Crystal record: HgInSnO4 (Pmc21)

HgInSnO4 was modelled from CuInSnO4 (Pmc21; itself made from Cd2SnO4 by substitution) by replacing Cu by Hg.

The geometry is from PBEsol (VASP, 520 eV cutoff) under symmetry constraints. Values from the machine-learned potential MACE-MPA-0 follow a separate relaxation.

Computing times, on virtual CPUs of a shared server
Method | k-points | Work | Runs | Total CPU time
PBEsol (VASP) | 10×3×6 | 4 cells of 14 atoms, relaxed | 37 | 1.8 h
HSEsol (VASP) | 5×2×3 | 2 cells of 14 atoms, fixed geometry | 2 | 5.8 h
MACE-MPA-0 | n/a | 4 cells of 14 atoms, relaxed, some with phonons and elastic constants | 206 | 1.3 min
This crystal was computed as one of a series. A total includes any relaxation, mostly from another method's geometry, and further runs for band edges, spin states, other properties or references, whose cells and meshes can differ.

A machine-learned potential finds that this structure, once disturbed, distorts and gains at least 58 meV per atom. The density of states is a broadened average over interpolated bands, and can be 20% or more from the value at the Fermi level itself.

The crystal is orthorhombic (Pmc21). Its primitive cell in POSCAR format:
HgInSnO4
1.0
3.278 0 0
0 10.6342 0
0 0 5.5063
O Hg In Sn
8 2 2 2
Direct
0 0.0472 0.6606
0 0.4003 0.3402
0 0.9528 0.1606
0 0.5997 0.8402
0.5 0.8499 0.7976
0.5 0.7479 0.2496
0.5 0.2521 0.7496
0.5 0.1501 0.2976
0.5 0.5609 0.5127
0.5 0.4391 0.0127
0.5 0.9333 0.4405
0.5 0.0667 0.9405
0 0.2312 0.4988
0 0.7688 0.9988

Method | Formation energy (eV/atom) | Volume per atom (Å³) | Density of states within 0.4 eV of E_F (states/eV per atom)
PBEsol | −1.201 | 13.71 | 0.14
MACE-MPA-0 | −1.249 | 14.56 | n/a

It has no band gap in PBEsol, and the states at the Fermi level are mainly O p and Hg s.

At 0 K, MACE-MPA-0 finds it unstable, with imaginary vibration at the zone centre (down to 44i cm⁻¹).